Relaxed structures: TaSe2

In TaSe2, one Ta atom in 8 was replaced by As or Gd. All runs used one cell of 24 atoms, in which the atoms and the lattice relaxed.

As substituting for Ta in TaSe2 (P63/mmc), 1 in 8, relaxed in rVV10 (our DFT code):
{"group": "P-6m2", "cell": {"a": 7.057, "c": 13.064}, "sites": [["As", "1a", 0, 0, 0], ["Se", "2g", 0, 0, 0.3714], ["Se", "2i", "2/3", "1/3", 0.1243], ["Se", "6n", 0.1724, 0.3447, 0.1327], ["Se", "6n", 0.5002, 0.0005, 0.371], ["Ta", "1f", "2/3", "1/3", 0.5], ["Ta", "3j", 0.0169, 0.5085, 0], ["Ta", "3k", 0.1672, 0.3345, 0.5]]}

As substituting for Ta in TaSe2 (P63/mmc), 1 in 8, relaxed in r2SCAN+D3(BJ) (VASP):
{"group": "P-6m2", "cell": {"a": 6.962, "c": 12.987}, "sites": [["As", "1a", 0, 0, 0], ["Se", "2g", 0, 0, 0.3776], ["Se", "2i", "2/3", "1/3", 0.1226], ["Se", "6n", 0.1712, 0.3424, 0.1306], ["Se", "6n", 0.5017, 0.0034, 0.3713], ["Ta", "1f", "2/3", "1/3", 0.5], ["Ta", "3j", 0.0186, 0.5093, 0], ["Ta", "3k", 0.1743, 0.3485, 0.5]]}

Gd substituting for Ta in TaSe2 (P63/mmc), 1 in 8, spin-polarized, relaxed in rVV10 (our DFT code):
{"group": "P-6m2", "cell": {"a": 7.129, "c": 13.031}, "sites": [["Gd", "1a", 0, 0, 0], ["Se", "2g", 0, 0, 0.3762], ["Se", "2i", "2/3", "1/3", 0.122], ["Se", "6n", 0.1763, 0.3526, 0.1358], ["Se", "6n", 0.5017, 0.0034, 0.3704], ["Ta", "1f", "2/3", "1/3", 0.5], ["Ta", "3j", 0.025, 0.5125, 0], ["Ta", "3k", 0.1736, 0.3472, 0.5]]}

Gd substituting for Ta in TaSe2 (P63/mmc), 1 in 8, spin-polarized, relaxed in r2SCAN+D3(BJ) (VASP):
{"group": "P-6m2", "cell": {"a": 7.034, "c": 12.999}, "sites": [["Gd", "1a", 0, 0, 0], ["Se", "2g", 0, 0, 0.3784], ["Se", "2i", "2/3", "1/3", 0.1204], ["Se", "6n", 0.1765, 0.3529, 0.1338], ["Se", "6n", 0.5019, 0.0039, 0.3723], ["Ta", "1f", "2/3", "1/3", 0.5], ["Ta", "3j", 0.0256, 0.5128, 0], ["Ta", "3k", 0.1744, 0.3487, 0.5]]}
